Computed properties of AgSb2GaSe5 (P3m1)

This crystal was modelled from CuSb2GaTe5 (P3m1; itself made from Ge2Sb2Te5 by substitution) by replacing Te by Se, then replacing Cu by Ag.

PBE+D3(BJ): plane-wave DFT (VASP), gave the structure

Computing times, on virtual CPUs of a shared server
Method | k-points | One run
PBE+D3(BJ) (VASP) | 9×9×2 | 2.7 min on 1 CPU
r2SCAN+rVV10 (VASP) | 9×9×2 | 22 min on 2 CPUs
One run is the wall time to compute the 9-atom cell from scratch, at fixed geometry with those k-points, plus any analysis of its bands, orbitals and charges, which differs between methods.

The density of states is a broadened average over interpolated bands, and can be 20% or more from the value at the Fermi level itself.

Formation energy (eV/atom): PBE+D3(BJ) gives −0.278
Volume per atom (Å³): PBE+D3(BJ) gives 23.28
Density of states at E_F (states/eV per atom): PBE+D3(BJ) gives 0.22

It has no band gap in PBE+D3(BJ). Local-orbital optB88-vdW in the program CP2K disagrees on the volume per atom, giving 25.17 Å³.

The crystal is trigonal (P3m1). Its primitive cell in JSON:
{"lattice_angstrom": [[-1.9743, 3.4196, 0.0], [-1.9743, -3.4196, 0.0], [0.0, 0.0, 15.5165]], "species": ["Ag", "Ga", "Sb", "Sb", "Se", "Se", "Se", "Se", "Se"], "fractional": [[0.6667, 0.3333, 0.8993], [0.3333, 0.6667, 0.0946], [0.0, 0.0, 0.3177], [0.0, 0.0, 0.686], [0.0, 0.0, 0.0055], [0.6667, 0.3333, 0.1936], [0.3333, 0.6667, 0.8017], [0.3333, 0.6667, 0.4194], [0.6667, 0.3333, 0.5822]]}